Relaxed structures: Si

In pure Si, one Si atom in 36 (site 2 of 3) was replaced by Li, Ag or Te. All runs used one cell of 36 atoms, in which the atoms and the lattice relaxed.

Li substituting for Si (site 2 of 3) in Si (Cmcm), 1 in 36, relaxed in PBEsol (VASP):
36
Lattice="5.6368 5.3479 0.0099 -5.6096 5.319 -0.0409 0.0565 -0.0367 12.5823" pbc="T T T"
Si -1.764 7.951 0.532
Si -0.175 2.596 0.656
Si 2.109 5.68 0.852
Si 0.183 0.284 1.093
Si -1.703 5.719 1.155
Si -3.507 4.436 1.782
Si 0.23 4.612 1.887
Si 3.902 4.576 1.899
Li 0.656 7.608 1.857
Si -3.641 4.546 4.149
Si 0.127 4.579 4.228
Si 3.841 4.583 4.24
Si -1.78 5.639 5.037
Si 0.095 0.306 5.083
Si 1.981 5.668 5.116
Si 0.124 2.595 5.519
Si -1.756 7.924 5.5
Si 1.986 7.958 5.528
Si -1.764 2.736 6.915
Si 0.103 8.094 6.939
Si 1.982 2.763 6.961
Si -1.778 5.018 7.317
Si 1.999 5.053 7.405
Si 0.096 10.386 7.372
Si -3.637 6.092 8.203
Si 0.081 6.092 8.205
Si 3.843 6.174 8.317
Si -3.674 6.014 10.541
Si -0.015 5.979 10.537
Si 3.731 6.251 10.69
Si 1.938 4.89 11.223
Si 0.031 10.344 11.362
Si -1.866 4.874 11.54
Si 0.286 8.012 11.735
Si 1.85 2.668 11.839
Si -2.593 2.609 12.442

Ag substituting for Si (site 2 of 3) in Si (Cmcm), 1 in 36, spin-polarized, relaxed in PBEsol (VASP):
36
Lattice="5.7149 5.3838 0.0226 -5.7149 5.3838 0.0226 0 0.054 12.662" pbc="T T T"
Si -0.031 2.606 0.719
Si -1.874 7.99 0.742
Si 1.905 5.553 0.98
Ag 1.905 7.949 1.054
Si 0 0.321 1.165
Si -1.905 5.705 1.187
Si 0.006 4.603 1.991
Si 3.804 4.603 1.991
Si -3.81 4.739 2.059
Si 0.009 4.67 4.345
Si 3.801 4.67 4.345
Si -3.81 4.716 4.38
Si -0.015 0.381 5.182
Si -1.89 5.764 5.205
Si 1.905 5.768 5.193
Si 0 2.678 5.642
Si -1.905 8.061 5.665
Si 1.905 8.072 5.657
Si -1.905 2.829 7.036
Si 1.905 2.828 7.04
Si 0.001 8.213 7.059
Si -1.899 5.125 7.491
Si 1.905 5.131 7.486
Si -0.005 10.509 7.514
Si -3.81 6.2 8.331
Si -0.001 6.209 8.338
Si 3.811 6.209 8.338
Si -3.81 6.157 10.68
Si -0.013 6.163 10.687
Si 3.823 6.163 10.687
Si 1.905 5.008 11.392
Si -1.931 5.084 11.578
Si 0.026 10.467 11.6
Si 1.905 2.752 11.94
Si -1.923 2.754 12.006
Si 0.018 8.137 12.028

Te substituting for Si (site 2 of 3) in Si (Cmcm), 1 in 36, spin-polarized, relaxed in PBEsol (VASP):
36
Lattice="5.8298 5.3706 0.0168 -5.8298 5.3706 0.0168 0 0.0401 12.6093" pbc="T T T"
Si -0.002 2.62 0.686
Si -1.941 7.99 0.703
Te 1.943 7.975 0.856
Si -0.046 0.333 1.133
Si 1.943 5.355 1.105
Si -1.898 5.704 1.15
Si -0.043 4.56 2.039
Si 3.93 4.56 2.039
Si -3.887 4.99 2.12
Si -0.004 4.631 4.384
Si 3.89 4.631 4.384
Si -3.887 4.69 4.42
Si -0.015 0.349 5.18
Si -1.928 5.72 5.196
Si 1.943 5.707 5.162
Si 1.943 8.006 5.643
Si -0.004 2.637 5.657
Si -1.939 8.008 5.674
Si -1.952 2.783 6.997
Si 1.943 2.778 7.001
Si 0.008 8.154 7.014
Si -1.941 5.076 7.484
Si 1.943 5.076 7.46
Si -0.002 10.447 7.501
Si -3.887 6.142 8.278
Si 0.005 6.14 8.269
Si 3.881 6.14 8.269
Si -0.007 6.138 10.619
Si 3.894 6.138 10.619
Si -3.887 6.155 10.624
Si 1.943 5.053 11.394
Si -1.957 5.123 11.468
Si 0.014 10.493 11.485
Si -1.796 2.811 11.812
Si -0.147 8.182 11.829
Si 1.943 2.764 11.918
